Trigonal Sc2PdNi3Al2 from first principles

This crystal was derived from Zr2PdNi3Al2 (P3m1) by replacing Zr by Sc.

The geometry is from r2SCAN (VASP, 450 eV cutoff) under symmetry constraints. Single-point runs followed with RPA@r2SCAN (VASP). Values from the machine-learned potential PET-OMat-S follow a separate relaxation.

Computing times, on virtual CPUs of a shared AMD EPYC server
Method | k-points | One run
r2SCAN (VASP) | 10×10×4 | 3.6 min on 4 CPUs
r2SCAN-L (VASP) | 10×10×4 | 22 min on 2 CPUs
RPA@r2SCAN (VASP) | n/a | 1.9 h on 16 CPUs
PET-OMat-S | n/a | under 1 s on 1 CPU
One run is the wall time to compute the 8-atom cell from scratch, at fixed geometry with those k-points, plus any analysis of its bands, orbitals and charges, which differs between methods. The RPA's time for a cell covers about twenty starts of its program, on the primitive cell and several k-meshes, which count as one run.

The properties listed below are for a state with no moment on Ni. The RPA's numerical error is about 5 meV per atom in a crystal with a clear gap and 15 in one without, or at times three times that, so it doesn't resolve smaller differences. Its formation energies count from magnetic elements whose own energies can be 0.1 to 0.2 eV per atom off. The density of states is a broadened average over interpolated bands, and can be 20% or more from the value at the Fermi level itself. A review of the runs doubts the density of states, as the average over energy may be far from the value at the Fermi level itself, and can even change the other way.

{"space_group": "P3m1 (No. 156)", "abc_angstrom": [4.105, 4.105, 8.263], "angles": [90, 90, 120], "sites": [["Al", "1c", 0.6667, 0.3333, 0.2417], ["Al", "1c", 0.6667, 0.3333, 0.7229], ["Ni", "1a", 0, 0, 0.3197], ["Ni", "1a", 0, 0, 0.6484], ["Ni", "1b", 0.3333, 0.6667, 0.1652], ["Sc", "1a", 0, 0, 0.9996], ["Sc", "1b", 0.3333, 0.6667, 0.4809], ["Pd", "1b", 0.3333, 0.6667, 0.8259]]}

Property | r2SCAN | RPA@r2SCAN | PET-OMat-S
Formation energy (eV/atom) | −0.672 | −0.623 | −0.675
Volume per atom (Å³) | 15.07 | n/a | 15.28
Bulk modulus (GPa) | n/a | n/a | 118
Density of states at E_F (states/eV per atom) | 0.69 | n/a | n/a

It has no band gap in r2SCAN.

At 0 K, PET-OMat-S finds no imaginary vibration in a supercell of 32 atoms.